Relaxed structures: W4CS

In W4CS, every C atom was replaced by B or N. Each began in the structure of W4CS, and the atoms and the lattice relaxed within its symmetry.

W4NS (I-4m2), held on the lattice of W4CS, relaxed in PBE (Quantum ESPRESSO):
{"group": "I-4m2", "cell": {"a": 4.566, "c": 8.117}, "sites": [["N", "2d", 0, 0.5, 0.75], ["S", "2b", 0, 0, 0.5], ["W", "4e", 0, 0, 0.2135], ["W", "4f", 0, 0.5, 0.0172]]}
